Relaxed structures: ZrCu4Al

The amount of Cd in ZrCu4Al was varied, by putting it in place of one Al atom in cells of 48 and 24 atoms. In each cell the atoms and the lattice relaxed.

ZrCu4Al (F-43m), relaxed in HISS:
{"group": "F-43m", "cell": {"a": 6.953}, "sites": [["Al", "4d", 0.25, 0.25, 0.75], ["Cu", "16e", 0.1249, 0.1249, 0.3751], ["Zr", "4a", 0, 0, 0]]}

Cd substituting for Al in ZrCu4Al (F-43m), 12.5% Cd, relaxed in r2SCAN:
{"group": "F-43m", "cell": {"a": 13.848}, "sites": [["Al", "4b", 0, 0, 0.5], ["Al", "24g", 0.0007, 0.25, 0.25], ["Cd", "4a", 0, 0, 0], ["Cu", "16e", 0.1874, 0.1874, 0.3126], ["Cu", "16e", 0.1877, 0.1877, 0.8123], ["Cu", "48h", 0.0626, 0.0626, 0.3126], ["Cu", "48h", 0.0635, 0.0635, 0.8111], ["Zr", "16e", 0.1251, 0.1251, 0.6251], ["Zr", "16e", 0.1254, 0.1254, 0.1254]]}

Cd substituting for Al in ZrCu4Al (F-43m), 12.5% Cd, relaxed in PBEsol:
{"group": "F-43m", "cell": {"a": 13.781}, "sites": [["Al", "4b", 0, 0, 0.5], ["Al", "24g", 0.0006, 0.25, 0.25], ["Cd", "4a", 0, 0, 0], ["Cu", "16e", 0.1874, 0.1874, 0.3126], ["Cu", "16e", 0.1877, 0.1877, 0.8123], ["Cu", "48h", 0.0626, 0.0626, 0.3126], ["Cu", "48h", 0.0634, 0.0634, 0.8112], ["Zr", "16e", 0.1251, 0.1251, 0.6251], ["Zr", "16e", 0.1255, 0.1255, 0.1255]]}

Cd substituting for Al in ZrCu4Al (F-43m), 12.5% Cd, relaxed in r2SCAN+SOC:
{"group": "F-43m", "cell": {"a": 13.848}, "sites": [["Al", "4b", 0, 0, 0.5], ["Al", "24g", 0.0007, 0.25, 0.25], ["Cd", "4a", 0, 0, 0], ["Cu", "16e", 0.1874, 0.1874, 0.3126], ["Cu", "16e", 0.1877, 0.1877, 0.8123], ["Cu", "48h", 0.0626, 0.0626, 0.3126], ["Cu", "48h", 0.0635, 0.0635, 0.8111], ["Zr", "16e", 0.125, 0.125, 0.625], ["Zr", "16e", 0.1254, 0.1254, 0.1254]]}

Cd substituting for Al in ZrCu4Al (F-43m), 12.5% Cd, relaxed in HISS:
{"group": "F-43m", "cell": {"a": 13.929}, "sites": [["Al", "4b", 0, 0, 0.5], ["Al", "24g", 0.0011, 0.25, 0.25], ["Cd", "4a", 0, 0, 0], ["Cu", "16e", 0.1875, 0.1875, 0.3125], ["Cu", "16e", 0.1878, 0.1878, 0.8122], ["Cu", "48h", 0.0625, 0.0625, 0.3125], ["Cu", "48h", 0.0634, 0.0634, 0.8113], ["Zr", "16e", 0.1252, 0.1252, 0.6252], ["Zr", "16e", 0.1256, 0.1256, 0.1256]]}

Cd substituting for Al in ZrCu4Al (F-43m), 12.5% Cd, relaxed in HSE06:
{"group": "F-43m", "cell": {"a": 13.952}, "sites": [["Al", "4b", 0, 0, 0.5], ["Al", "24g", 0.001, 0.25, 0.25], ["Cd", "4a", 0, 0, 0], ["Cu", "16e", 0.1875, 0.1875, 0.3125], ["Cu", "16e", 0.1878, 0.1878, 0.8122], ["Cu", "48h", 0.0625, 0.0625, 0.3125], ["Cu", "48h", 0.0634, 0.0634, 0.8112], ["Zr", "16e", 0.1252, 0.1252, 0.6252], ["Zr", "16e", 0.1257, 0.1257, 0.1257]]}

Cd substituting for Al in ZrCu4Al (F-43m), 25% Cd, relaxed in r2SCAN:
{"group": "P-43m", "cell": {"a": 6.935}, "sites": [["Al", "3c", 0, 0.5, 0.5], ["Cd", "1a", 0, 0, 0], ["Cu", "4e", 0.3755, 0.3755, 0.3755], ["Cu", "12i", 0.127, 0.127, 0.3777], ["Zr", "4e", 0.2507, 0.2507, 0.7493]]}

Cd substituting for Al in ZrCu4Al (F-43m), 25% Cd, relaxed in PBEsol:
{"group": "P-43m", "cell": {"a": 6.9}, "sites": [["Al", "3c", 0, 0.5, 0.5], ["Cd", "1a", 0, 0, 0], ["Cu", "4e", 0.3755, 0.3755, 0.3755], ["Cu", "12i", 0.1268, 0.1268, 0.3775], ["Zr", "4e", 0.2508, 0.2508, 0.7492]]}

Cd substituting for Al in ZrCu4Al (F-43m), 25% Cd, relaxed in r2SCAN+SOC:
{"group": "P-43m", "cell": {"a": 6.934}, "sites": [["Al", "3c", 0, 0.5, 0.5], ["Cd", "1a", 0, 0, 0], ["Cu", "4e", 0.3755, 0.3755, 0.3755], ["Cu", "12i", 0.127, 0.127, 0.3777], ["Zr", "4e", 0.2508, 0.2508, 0.7492]]}

Cd substituting for Al in ZrCu4Al (F-43m), 25% Cd, relaxed in HISS:
{"group": "P-43m", "cell": {"a": 6.975}, "sites": [["Al", "3c", 0, 0.5, 0.5], ["Cd", "1a", 0, 0, 0], ["Cu", "4e", 0.3756, 0.3756, 0.3756], ["Cu", "12i", 0.1266, 0.1266, 0.3774], ["Zr", "4e", 0.2511, 0.2511, 0.7489]]}

Cd substituting for Al in ZrCu4Al (F-43m), 25% Cd, relaxed in HSE06:
{"group": "P-43m", "cell": {"a": 6.987}, "sites": [["Al", "3c", 0, 0.5, 0.5], ["Cd", "1a", 0, 0, 0], ["Cu", "4e", 0.3756, 0.3756, 0.3756], ["Cu", "12i", 0.1267, 0.1267, 0.3775], ["Zr", "4e", 0.2513, 0.2513, 0.7487]]}
